Relaxed structures: NbCo2Al

In NbCo2Al, every Al atom was replaced by Ti, Ni or Ga. Each began in the structure of NbCo2Al, and the atoms and the lattice relaxed within its symmetry.

NbCo2Ti (P4/mmm), relaxed in PBE (Quantum ESPRESSO):
{"group": "P4/mmm", "cell": {"a": 2.846, "c": 6.667}, "sites": [["Co", "2h", 0.5, 0.5, 0.2189], ["Nb", "1b", 0, 0, 0.5], ["Ti", "1a", 0, 0, 0]]}

NbCo2Ni (P4/mmm), spin-polarized, unstable to distortion according to a learned potential, relaxed in PBE (Quantum ESPRESSO) (doubtful):
{"group": "P4/mmm", "cell": {"a": 2.671, "c": 7.085}, "sites": [["Co", "2h", 0.5, 0.5, 0.2207], ["Nb", "1b", 0, 0, 0.5], ["Ni", "1a", 0, 0, 0]]}

NbCo2Ga (P4/mmm), relaxed in PBE (Quantum ESPRESSO):
{"group": "P4/mmm", "cell": {"a": 2.797, "c": 6.639}, "sites": [["Co", "2h", 0.5, 0.5, 0.227], ["Ga", "1a", 0, 0, 0], ["Nb", "1b", 0, 0, 0.5]]}

NbCo2Ni (P4/mmm), held on the lattice of NbCo2Al, spin-polarized, relaxed in PBE (Quantum ESPRESSO):
{"group": "P4/mmm", "cell": {"a": 2.795, "c": 6.577}, "sites": [["Co", "2h", 0.5, 0.5, 0.216], ["Nb", "1b", 0, 0, 0.5], ["Ni", "1a", 0, 0, 0]]}
